Relaxed structures: Na2AlFeO4

In Na2AlFeO4, every Fe atom was replaced by V, Co or Ni. Each began in the structure of Na2AlFeO4, and the atoms and the lattice relaxed within its symmetry.

Na2AlVO4 (P2/m), spin-polarized, not the ground state, relaxed in PBEsol (VASP):
{"group": "P2/m", "cell": {"a": 5.148, "b": 2.887, "c": 5.583, "beta": 107.54}, "sites": [["Al", "1f", 0, 0.5, 0.5], ["Na", "1a", 0, 0, 0], ["Na", "1e", 0.5, 0.5, 0], ["O", "2m", 0.2198, 0, 0.6919], ["O", "2n", 0.2552, 0.5, 0.3023], ["V", "1g", 0.5, 0, 0.5]]}

Na2AlCoO4 (P2/m), relaxed in PBEsol (VASP):
{"group": "P2/m", "cell": {"a": 4.96, "b": 2.879, "c": 5.509, "beta": 107.66}, "sites": [["Al", "1f", 0, 0.5, 0.5], ["Co", "1g", 0.5, 0, 0.5], ["Na", "1a", 0, 0, 0], ["Na", "1e", 0.5, 0.5, 0], ["O", "2m", 0.2271, 0, 0.6922], ["O", "2n", 0.2688, 0.5, 0.3127]]}

Na2AlNiO4 (P2/m), spin-polarized, not the ground state, unstable to distortion according to a learned potential, relaxed in PBEsol (VASP):
{"group": "P2/m", "cell": {"a": 4.971, "b": 2.925, "c": 5.521, "beta": 107.09}, "sites": [["Al", "1f", 0, 0.5, 0.5], ["Na", "1a", 0, 0, 0], ["Na", "1e", 0.5, 0.5, 0], ["Ni", "1g", 0.5, 0, 0.5], ["O", "2m", 0.2273, 0, 0.6902], ["O", "2n", 0.2585, 0.5, 0.3067]]}
